Crystal record: AuBiNb2O6 (Pmm2)

AuBiNb2O6 was built from AuBiV2O6 (Pmm2; itself made from PbTiO3 by substitution) by replacing V by Nb.

How was it computed?
We optimised the atoms and lattice with plane-wave PBEsol in VASP, keeping the symmetry.

Computing times, on virtual CPUs of a shared server
Method | k-points | One run
PBEsol (VASP) | 10×5×7 | 2.6 min on 6 CPUs
One run is the wall time to compute the 10-atom cell from scratch, at fixed geometry with those k-points, plus any analysis of its bands, orbitals and charges, which differs between methods.

An atom moved by 1.1 Å as the cell relaxed, so its bonds may not be those that it was built with. Spin-orbit coupling is left out of the properties listed below, though the crystal holds Bi.

Where are the atoms?
The crystal is orthorhombic (Pmm2). Its primitive cell in extended XYZ format, in Å:
10
Lattice="3.6716 0 0 0 7.6001 0 0 0 4.6516" pbc="T T T"
O 1.836 0 2.679
O 0 2.032 2.323
O 1.836 2.264 4.585
O 1.836 3.8 2.315
O 0 5.568 2.323
O 1.836 5.336 4.585
Nb 1.836 1.687 1.699
Nb 1.836 5.913 1.699
Au 0 0 0.138
Bi 0 3.8 3.796

What does the calculation predict?
Property | PBEsol
Band gap (eV) | 0.72
Formation energy (eV/atom) | −1.928
Volume per atom (Å³) | 12.98

In PBEsol the gap is indirect; the valence edge is mainly O p and Au s. The machine-learned potential SevenNet-l3i5 has no result, as it relaxes the crystal to another structure.